Relaxed structures: MgSnO2

Hydrostatic pressure was applied to MgSnO2. The atoms and the lattice relaxed at each pressure.

MgSnO2 (P4mm), at 6 GPa, relaxed in PBE+D3(BJ) (VASP):
{"group": "P4mm", "cell": {"a": 3.815, "c": 3.977}, "sites": [["Mg", "1a", 0, 0, 0.1723], ["O", "2c", 0, 0.5, 0.0335], ["Sn", "1b", 0.5, 0.5, 0.7607]]}
